Relaxed structures: Y2Sc3AlN6

In Y2Sc3AlN6, every Sc atom was replaced by Ga or In. Each began in the structure of Y2Sc3AlN6, and the atoms and the lattice relaxed within its symmetry.

Y2Sc3AlN6 (Cm), relaxed in r2SCAN (VASP):
{"group": "Cm", "cell": {"a": 14.378, "b": 3.246, "c": 6.484, "beta": 103.08}, "sites": [["Al", "2a", 0.1475, 0.5, 0.8213], ["N", "2a", 0.0093, 0.5, 0.2584], ["N", "2a", 0.0096, 0.5, 0.7531], ["N", "2a", 0.1614, 0, 0.5998], ["N", "2a", 0.162, 0, 0.0653], ["N", "2a", 0.3341, 0.5, 0.4173], ["N", "2a", 0.3494, 0.5, 0.9245], ["Sc", "2a", 0.0028, 0, 0.5021], ["Sc", "2a", 0.0029, 0, 0.9998], ["Sc", "2a", 0.1606, 0.5, 0.3286], ["Y", "2a", 0.3301, 0, 0.16], ["Y", "2a", 0.3304, 0, 0.6697]]}

Y2Sc3AlN6 (Cm), relaxed in PBEsol (Quantum ESPRESSO):
{"group": "Cm", "cell": {"a": 14.259, "b": 3.223, "c": 6.433, "beta": 103.08}, "sites": [["Al", "2a", 0.1488, 0.5, 0.8226], ["N", "2a", 0.0088, 0.5, 0.2577], ["N", "2a", 0.0089, 0.5, 0.7532], ["N", "2a", 0.1615, 0, 0.5963], ["N", "2a", 0.162, 0, 0.0673], ["N", "2a", 0.3365, 0.5, 0.4184], ["N", "2a", 0.349, 0.5, 0.9244], ["Sc", "2a", 0.0018, 0, 0.5016], ["Sc", "2a", 0.0026, 0, 0.9995], ["Sc", "2a", 0.1596, 0.5, 0.3293], ["Y", "2a", 0.33, 0, 0.1606], ["Y", "2a", 0.3305, 0, 0.6691]]}

Y2Sc3AlN6 (Cm), relaxed in AM05 (VASP):
{"group": "Cm", "cell": {"a": 14.262, "b": 3.223, "c": 6.435, "beta": 103.08}, "sites": [["Al", "2a", 0.149, 0.5, 0.8228], ["N", "2a", 0.0088, 0.5, 0.2576], ["N", "2a", 0.009, 0.5, 0.7532], ["N", "2a", 0.1617, 0, 0.597], ["N", "2a", 0.1621, 0, 0.0668], ["N", "2a", 0.3363, 0.5, 0.4183], ["N", "2a", 0.3486, 0.5, 0.9242], ["Sc", "2a", 0.0019, 0, 0.5018], ["Sc", "2a", 0.0026, 0, 0.9994], ["Sc", "2a", 0.1597, 0.5, 0.3293], ["Y", "2a", 0.3299, 0, 0.1606], ["Y", "2a", 0.3305, 0, 0.6691]]}

Y2Sc3AlN6 (Cm), relaxed in revTPSS (VASP):
{"group": "Cm", "cell": {"a": 14.338, "b": 3.253, "c": 6.493, "beta": 103.13}, "sites": [["Al", "2a", 0.3507, 0, 0.1772], ["N", "2a", 0.1527, 0, 0.0766], ["N", "2a", 0.1658, 0, 0.5827], ["N", "2a", 0.3379, 0.5, 0.9337], ["N", "2a", 0.3382, 0.5, 0.4023], ["N", "2a", 0.4906, 0, 0.2466], ["N", "2a", 0.4919, 0, 0.7427], ["Sc", "2a", 0.3386, 0, 0.6698], ["Sc", "2a", 0.4971, 0.5, 0.9997], ["Sc", "2a", 0.4976, 0.5, 0.4984], ["Y", "2a", 0.1691, 0.5, 0.3305], ["Y", "2a", 0.1698, 0.5, 0.8397]]}

Y2Ga3AlN6 (Cm), relaxed in PBEsol (Quantum ESPRESSO):
{"group": "Cm", "cell": {"a": 11.231, "b": 3.334, "c": 9.152, "beta": 114.35}, "sites": [["Al", "2a", 0.1596, 0.5, 0.7609], ["Ga", "2a", 0.0133, 0, 0.9444], ["Ga", "2a", 0.1629, 0.5, 0.2772], ["Ga", "2a", 0.4974, 0.5, 0.4385], ["N", "2a", 0.008, 0.5, 0.3246], ["N", "2a", 0.0316, 0.5, 0.8409], ["N", "2a", 0.1434, 0, 0.6483], ["N", "2a", 0.1548, 0, 0.156], ["N", "2a", 0.3314, 0.5, 0.4646], ["N", "2a", 0.3324, 0.5, 0.9308], ["Y", "2a", 0.3294, 0, 0.0909], ["Y", "2a", 0.3359, 0, 0.623]]}

Y2Ga3AlN6 (Cm), relaxed in AM05 (VASP):
{"group": "Cm", "cell": {"a": 11.2, "b": 3.328, "c": 9.205, "beta": 114.47}, "sites": [["Al", "2a", 0.1604, 0.5, 0.7637], ["Ga", "2a", 0.0109, 0, 0.9426], ["Ga", "2a", 0.1625, 0.5, 0.2748], ["Ga", "2a", 0.4999, 0.5, 0.4401], ["N", "2a", 0.0108, 0.5, 0.3275], ["N", "2a", 0.0285, 0.5, 0.8383], ["N", "2a", 0.1449, 0, 0.6503], ["N", "2a", 0.1529, 0, 0.1535], ["N", "2a", 0.3317, 0.5, 0.461], ["N", "2a", 0.3319, 0.5, 0.9356], ["Y", "2a", 0.3307, 0, 0.0946], ["Y", "2a", 0.335, 0, 0.6181]]}

Y2Ga3AlN6 (Cm), relaxed in revTPSS (VASP):
{"group": "Cm", "cell": {"a": 11.351, "b": 3.358, "c": 8.988, "beta": 114.56}, "sites": [["Al", "2a", 0.3446, 0, 0.2551], ["Ga", "2a", 0.016, 0, 0.5712], ["Ga", "2a", 0.3367, 0, 0.7098], ["Ga", "2a", 0.4763, 0.5, 0.0445], ["N", "2a", 0.0054, 0.5, 0.6899], ["N", "2a", 0.1639, 0, 0.0956], ["N", "2a", 0.1687, 0, 0.5188], ["N", "2a", 0.3383, 0.5, 0.8288], ["N", "2a", 0.3634, 0.5, 0.3627], ["N", "2a", 0.4471, 0, 0.141], ["Y", "2a", 0.1577, 0.5, 0.3524], ["Y", "2a", 0.1818, 0.5, 0.9303]]}

Y2In3AlN6 (Cm), relaxed in PBEsol (Quantum ESPRESSO):
{"group": "Cm", "cell": {"a": 13.997, "b": 3.322, "c": 6.692, "beta": 103.85}, "sites": [["Al", "2a", 0.1632, 0.5, 0.8252], ["In", "2a", 0.0027, 0, 0.9947], ["In", "2a", 0.0043, 0, 0.5063], ["In", "2a", 0.1662, 0.5, 0.3254], ["N", "2a", 0.0061, 0.5, 0.255], ["N", "2a", 0.0117, 0.5, 0.7574], ["N", "2a", 0.1631, 0, 0.0604], ["N", "2a", 0.1637, 0, 0.617], ["N", "2a", 0.3249, 0.5, 0.9121], ["N", "2a", 0.3309, 0.5, 0.4163], ["Y", "2a", 0.3315, 0, 0.1616], ["Y", "2a", 0.3317, 0, 0.6685]]}

Y2In3AlN6 (Cm), relaxed in AM05 (VASP):
{"group": "Cm", "cell": {"a": 14.008, "b": 3.321, "c": 6.689, "beta": 103.83}, "sites": [["Al", "2a", 0.1632, 0.5, 0.8262], ["In", "2a", 0.0027, 0, 0.995], ["In", "2a", 0.0043, 0, 0.5066], ["In", "2a", 0.1662, 0.5, 0.3265], ["N", "2a", 0.0059, 0.5, 0.2546], ["N", "2a", 0.0118, 0.5, 0.7572], ["N", "2a", 0.1633, 0, 0.0588], ["N", "2a", 0.1639, 0, 0.6166], ["N", "2a", 0.3249, 0.5, 0.9122], ["N", "2a", 0.3309, 0.5, 0.4163], ["Y", "2a", 0.3313, 0, 0.1615], ["Y", "2a", 0.3317, 0, 0.6686]]}

Y2In3AlN6 (Cm), relaxed in revTPSS (VASP):
{"group": "Cm", "cell": {"a": 14.148, "b": 3.335, "c": 6.72, "beta": 103.73}, "sites": [["Al", "2a", 0.338, 0, 0.1703], ["In", "2a", 0.334, 0, 0.6679], ["In", "2a", 0.4958, 0.5, 0.4934], ["In", "2a", 0.4973, 0.5, 0.0033], ["N", "2a", 0.1689, 0, 0.584], ["N", "2a", 0.1745, 0, 0.0878], ["N", "2a", 0.3357, 0.5, 0.3866], ["N", "2a", 0.3367, 0.5, 0.9472], ["N", "2a", 0.4878, 0, 0.2439], ["N", "2a", 0.4946, 0, 0.7468], ["Y", "2a", 0.1675, 0.5, 0.3305], ["Y", "2a", 0.1691, 0.5, 0.8383]]}

Y2In3AlN6 (Cm), held on the lattice of Y2Sc3AlN6, relaxed in r2SCAN (VASP):
{"group": "Cm", "cell": {"a": 14.378, "b": 3.246, "c": 6.485, "beta": 103.09}, "sites": [["Al", "2a", 0.1655, 0.5, 0.8327], ["In", "2a", 0.0048, 0, 0.5064], ["In", "2a", 0.0071, 0, 0.9992], ["In", "2a", 0.1664, 0.5, 0.3341], ["N", "2a", 0.0049, 0.5, 0.2502], ["N", "2a", 0.0115, 0.5, 0.757], ["N", "2a", 0.163, 0, 0.6063], ["N", "2a", 0.164, 0, 0.0569], ["N", "2a", 0.3183, 0.5, 0.9085], ["N", "2a", 0.3309, 0.5, 0.4163], ["Y", "2a", 0.3315, 0, 0.1624], ["Y", "2a", 0.3321, 0, 0.6698]]}

Y2In3AlN6 (Cm), held on the lattice of Y2Sc3AlN6, relaxed in PBEsol (Quantum ESPRESSO):
{"group": "Cm", "cell": {"a": 14.259, "b": 3.223, "c": 6.433, "beta": 103.08}, "sites": [["Al", "2a", 0.3342, 0, 0.1672], ["In", "2a", 0.3333, 0, 0.6657], ["In", "2a", 0.4937, 0.5, 0.0007], ["In", "2a", 0.4955, 0.5, 0.4941], ["N", "2a", 0.1693, 0, 0.5839], ["N", "2a", 0.1816, 0, 0.0914], ["N", "2a", 0.3362, 0.5, 0.9428], ["N", "2a", 0.3369, 0.5, 0.3939], ["N", "2a", 0.4891, 0, 0.2433], ["N", "2a", 0.4952, 0, 0.7497], ["Y", "2a", 0.167, 0.5, 0.3301], ["Y", "2a", 0.1682, 0.5, 0.8371]]}

Y2In3AlN6 (Cm), held on the lattice of Y2Sc3AlN6, relaxed in AM05 (VASP):
{"group": "Cm", "cell": {"a": 14.262, "b": 3.223, "c": 6.435, "beta": 103.08}, "sites": [["Al", "2a", 0.1656, 0.5, 0.8327], ["In", "2a", 0.0045, 0, 0.5059], ["In", "2a", 0.0061, 0, 0.9991], ["In", "2a", 0.1666, 0.5, 0.3342], ["N", "2a", 0.0046, 0.5, 0.2504], ["N", "2a", 0.0111, 0.5, 0.7567], ["N", "2a", 0.1634, 0, 0.6069], ["N", "2a", 0.164, 0, 0.0567], ["N", "2a", 0.3188, 0.5, 0.9088], ["N", "2a", 0.3308, 0.5, 0.4161], ["Y", "2a", 0.3316, 0, 0.1627], ["Y", "2a", 0.3328, 0, 0.6698]]}

Y2In3AlN6 (Cm), held on the lattice of Y2Sc3AlN6, relaxed in revTPSS (VASP):
{"group": "Cm", "cell": {"a": 14.338, "b": 3.253, "c": 6.493, "beta": 103.13}, "sites": [["Al", "2a", 0.163, 0.5, 0.8313], ["In", "2a", 0.0039, 0, 0.9985], ["In", "2a", 0.0043, 0, 0.5056], ["In", "2a", 0.1662, 0.5, 0.3335], ["N", "2a", 0.0048, 0.5, 0.2517], ["N", "2a", 0.012, 0.5, 0.7563], ["N", "2a", 0.1636, 0, 0.0539], ["N", "2a", 0.1641, 0, 0.6101], ["N", "2a", 0.323, 0.5, 0.911], ["N", "2a", 0.3311, 0.5, 0.4161], ["Y", "2a", 0.331, 0, 0.1626], ["Y", "2a", 0.3328, 0, 0.6695]]}
